Computed properties of Mg2ZrO4 (C2/m)

The starting structure is a calculated one from the Alexandria database (agm005929481).

Method
VASP relaxed the cell in r2SCAN, with PBE PAW potentials (O, Mg, Zr_sv), a 520 eV cutoff, Gaussian smearing of 0.02 eV. That geometry also served for G0W0@r2SCAN (VASP).

Computing times, on virtual CPUs of a shared Intel Xeon server
Method | k-points | One run
r2SCAN (VASP) | 8×8×5 | 4.4 min on 1 CPU
OFR2 (VASP) | 8×8×5 | 2.4 min on 1 CPU
SCAN (VASP) | 8×8×5 | 5.2 min on 2 CPUs
CAM-B3LYP (VASP) | 4×4×3 | 8 min on 4 CPUs
HSE06 (VASP) | 4×4×3 | 8.8 min on 4 CPUs
G0W0@r2SCAN (VASP) | 5×5×3 | 20 min on 16 CPUs
QSGW (VASP) | 3×3×2 | 58 min on 8 CPUs
G0W0+BSE (VASP) | 8×8×5 | 23 min on 16 CPUs
One run is the wall time to compute the 7-atom cell from scratch, at fixed geometry with those k-points, plus any analysis of its bands, orbitals and charges, which differs between methods. The time of a method with +BSE in its name includes its semilocal bands and screening, but not the run whose gap it borrows.

The G0W0@r2SCAN gap is rough, as its basis and k-mesh aren't fully converged. For the thermal conductivity, force constants were fitted to randomly displaced supercells, with k-meshes of their own, for the phonons' Boltzmann equation with three-phonon, four-phonon and isotope scattering. The crystal is perfect, ordered and at its 0 K volume, and conduction and scattering by electrons are left out. With r2SCAN or PBEsol, half of about 90 measured crystals came within a fifth and nine in ten within a factor of 2, not counting the softest and most anharmonic, for which no value is given. Where no program gave Born charges under r2SCAN, PBEsol's were used, which in eleven tests changed a value by up to 4%. A learned potential lacks long-range dipole forces, and is typically 10 to 25% from DFT.

Structure
The crystal is monoclinic (C2/m). Its primitive cell in POSCAR format:
Mg2ZrO4
1.0
5.4642 -1.6673 0.0053
5.4642 1.6673 0.0053
-1.4301 0 4.9439
O Mg Zr
4 2 1
Direct
0.1637 0.1637 0.3231
0.8363 0.8363 0.6769
0.4487 0.4487 0.209
0.5513 0.5513 0.791
0.3548 0.3548 0.4821
0.6452 0.6452 0.5179
0 0 0

Stability
At 0 K, r2SCAN finds no imaginary vibration at the zone centre.

Properties
Property | r2SCAN | G0W0@r2SCAN
Band gap (eV) | 4.46 | 6.12
Formation energy (eV/atom) | −3.269 | n/a
Volume per atom (Å³) | 12.87 | n/a
Mean lattice thermal conductivity at 300 K (W/(m K)) | 13.4 | n/a

In r2SCAN the gap is direct; the valence edge is mainly O p. QSGW tends to overestimate gaps. The self-consistent QSGW in the program VASP gives a band gap of 7.41 eV. CAM-B3LYP typically makes a semiconductor's gap 2.5 eV too wide. The hybrid CAM-B3LYP in the program VASP disagrees on the band gap, giving 8.77 eV. Excitons were added by the Bethe-Salpeter equation (G0W0+BSE, in VASP), on r2SCAN bands moved rigidly to the gap of G0W0@r2SCAN. In tests, such excitons' binding energies lay 10 to 90% above those of published calculations. The ions are held still. In a polar crystal their screening weakens the real binding, at times severalfold if it is well under 1 eV. The equation's k-mesh and limited bands can put its refractive index 5% off, or 10% near the absorption edge. Too narrow a borrowed gap puts the excitons too low by as much, and an index too high. In G0W0+BSE, the lowest direct exciton's binding energy is 1.12 eV, the lowest bright exciton's energy is 5.35 eV and the mean refractive index at 589 nm is 1.84. The binding energy counts from the smallest direct gap, and that exciton is dark or weak.